Magnetic moments of RbPCrO4 (Pna21)

The starting structure is that of RbMgPO4 (Pna21), with Mg replaced by Cr.

Method
VASP relaxed the atoms and the lattice in PBE+U, with PBE PAW potentials (O, P, Cr_pv, Rb_sv), a 520 eV cutoff, Gaussian smearing of 0.05 eV, U = 3.7 eV on Cr d and 3×3×4 k-points along the computed cell's own vectors. r2SCAN was run once at that geometry, with no U, from the same starting spins. Its potential for Cr has the 3p shell in the core. The spins are collinear and spin–orbit coupling is left out, so no moment has an orbital part. An atom's moment is the part within a sphere round it, so the atoms' moments needn't add up to the cell's. In a test, such moments on V to Ni lay typically 0.2 to 0.4 μB from measured ordered moments. In a test, a search of spin orders like the one below ended with antiparallel spins for three in four known antiferromagnets, and with parallel ones for seven in eight ferromagnets.

Computing times, on virtual CPUs of a shared server
Method | k-points | Work | Runs | Total CPU time
PBE+U (VASP) | 3×3×4 | 1 cell of 28 atoms, relaxed | 6 | 3.1 h
r2SCAN (VASP) | 3×3×4 | 1 cell of 28 atoms, fixed geometry | 1 | 51 min
A total includes any relaxation, mostly from another method's geometry, and further runs for band edges, spin states, other properties or references, whose cells and meshes can differ.

The PBE+U formation energy is against the pure elements, each relaxed by the same method but with no U on Cr. It includes the fitted corrections of Wang et al. (2021) that the Materials Project uses: −0.687 eV for each O and −1.999 eV for each Cr. In a test on known compounds, such values lay typically 0.05 eV per atom from measured enthalpies, and over 0.18 in one case of ten. It doesn't show whether the crystal is stable against other compounds.

Structure
The crystal is orthorhombic (Pna21). Its 28-atom cell in POSCAR format:
RbPCrO4
1.0
8.9236 0 0
0 9.5325 0
0 0 5.3787
O P Cr Rb
16 4 4 4
Direct
0.8226 0.5407 0.0169
0.3226 0.9593 0.0169
0.5608 0.5562 0.1317
0.0608 0.9438 0.1317
0.7489 0.7301 0.3427
0.2489 0.7699 0.3427
0.2525 0.029 0.4561
0.7525 0.471 0.4561
0.6774 0.0407 0.5169
0.1774 0.4593 0.5169
0.9392 0.0562 0.6317
0.4392 0.4438 0.6317
0.7511 0.2301 0.8427
0.2511 0.2699 0.8427
0.2475 0.529 0.9561
0.7475 0.971 0.9561
0.7255 0.5808 0.2481
0.2255 0.9192 0.2481
0.7745 0.0808 0.7481
0.2745 0.4192 0.7481
0.3509 0.5368 0.2961
0.8509 0.9632 0.2961
0.1491 0.0368 0.7961
0.6491 0.4632 0.7961
0.4895 0.193 0.2206
0.9895 0.307 0.2206
0.0105 0.693 0.7206
0.5105 0.807 0.7206

Spin moments in μB, in the same order of atoms:
PBE+U: 0.01 0.01 0.01 0.01 0.01 0.01 0.00 0.00 −0.01 −0.01 −0.01 −0.01 −0.01 −0.01 0.00 0.00 0.00 0.00 0.00 0.00 3.73 3.73 −3.73 −3.73 0.00 0.00 0.00 0.00
r2SCAN: 0.00 0.00 0.01 0.01 0.02 0.02 0.00 0.00 0.00 0.00 −0.01 −0.01 −0.02 −0.02 0.00 0.00 0.00 0.00 0.00 0.00 3.70 3.70 −3.70 −3.70 0.00 0.00 0.00 0.00

Results
Net spin moment of the 28-atom cell: PBE+U gives 0.00 μB, r2SCAN gives 0.00 μB
Formation energy: PBE+U gives −2.517 eV/atom
Volume: PBE+U gives 16.34 Å³ per atom

In PBE+U the state given has antiparallel spins that cancel, and a gap at the computed k-points. Its spins started with sizes of 4 μB on Cr. The crystal was first relaxed from a start with parallel spins, and two other patterns of signs were then tried at that geometry. The lower lay 4 meV per atom of Cr below the first state, so it was relaxed in its turn and is the one given. The first had parallel spins, with a net moment of 16.00 μB for this cell. So small a difference leaves the true order open. The relaxation kept the symmetry of the atoms and their starting spins. Any distortions of under 0.02 Å were then averaged out.